Relaxed structures: SnSeS

Films of SnSeS with (110) faces were cut to different thicknesses. Each has the bulk's composition, and bare surfaces. Indices refer to the conventional cell of the ordered crystal (Imma). On the cubic axes of the simpler crystal in which S and Se aren't told apart, (110) is of the type {100}. The in-plane lattice was held at the bulk's, and all atoms relaxed.

The (110) surface of SnSeS (Imma), 5.3 Å film, relaxed in PBEsol:
12
Lattice="7.4818 -0.0001 0 -0.0676 7.4815 0 0 0 15.7968" pbc="T T F"
Se 1.893 0.047 6.335
Se 5.507 3.818 6.302
S 5.391 0.066 6.51
S 1.888 3.781 6.538
Sn 3.666 2.083 6.824
Sn 3.626 5.505 6.826
Sn 1.646 0.053 8.971
Sn 5.706 0.061 8.973
S 3.673 1.768 9.287
S 7.352 5.781 9.259
Se 7.424 1.918 9.494
Se 3.618 5.752 9.462

The (110) surface of SnSeS (Imma), 8.0 Å film, relaxed in PBEsol:
18
Lattice="7.4818 -0.0001 0 -0.0676 7.4815 0 0 0 18.4527" pbc="T T F"
Se 5.466 3.78 6.247
S 1.885 3.734 6.447
Se 1.856 0.005 6.48
S 5.365 0.026 6.665
Sn 3.644 2.03 6.806
Sn 3.599 5.48 6.833
Se 7.394 2.038 8.994
S 7.332 5.773 9.145
Sn 1.781 0.088 9.226
Sn 5.522 0.088 9.226
S 3.645 1.885 9.308
Se 3.583 5.62 9.459
Sn 7.378 2.178 11.62
Sn 7.333 5.628 11.646
S 5.679 0.15 11.788
Se 1.706 0.172 11.973
S 1.61 3.924 12.006
Se 5.511 3.879 12.206

The (110) surface of SnSeS (Imma), 10.6 Å film, relaxed in PBEsol:
24
Lattice="7.4818 -0.0001 0 -0.0676 7.4815 0 0 0 21.1085" pbc="T T F"
Se 5.448 3.814 6.185
Se 1.861 0.035 6.469
S 1.873 3.752 6.493
S 5.387 0.057 6.674
Sn 3.652 2.055 6.799
Sn 3.593 5.51 6.808
Se 7.402 2.064 9.147
Sn 1.768 0.12 9.234
Sn 5.55 0.113 9.229
S 3.66 1.899 9.292
S 7.342 5.811 9.272
Se 3.586 5.666 9.423
Se 5.395 3.873 11.686
S 5.574 0.148 11.836
S 1.628 3.913 11.816
Sn 7.348 2.005 11.874
Sn 7.307 5.786 11.879
Se 1.827 0.175 11.961
Sn 1.784 3.906 14.309
Sn 5.24 3.878 14.301
S 7.253 5.623 14.434
S 3.497 2.143 14.616
Se 7.262 2.097 14.64
Se 3.527 5.718 14.924

The (110) surface of SnSeS (Imma), 13.3 Å film, relaxed in PBEsol:
30
Lattice="7.4818 -0.0001 0 -0.0676 7.4815 0 0 0 23.7643" pbc="T T F"
Se 5.433 3.792 6.188
Se 1.841 0.01 6.467
S 1.857 3.724 6.483
S 5.367 0.033 6.676
Sn 3.637 2.033 6.801
Sn 3.574 5.483 6.811
Se 7.374 2.048 9.147
Sn 1.741 0.097 9.224
Sn 5.527 0.087 9.231
S 3.638 1.876 9.293
S 7.319 5.779 9.281
Se 3.561 5.639 9.422
S 5.561 0.131 11.823
Se 5.367 3.867 11.832
Se 1.784 0.168 11.932
Sn 7.316 2.018 11.882
S 1.59 3.904 11.942
Sn 7.283 5.758 11.882
Se 3.522 5.878 14.342
S 3.513 2.159 14.471
Sn 1.624 3.948 14.533
Sn 5.409 3.938 14.54
S 7.247 5.738 14.483
Se 7.259 1.987 14.618
Sn 3.514 2.003 16.963
Sn 3.509 6.033 16.954
S 1.784 4.003 17.089
S 5.294 0.311 17.281
Se 5.31 4.025 17.297
Se 1.718 0.243 17.576
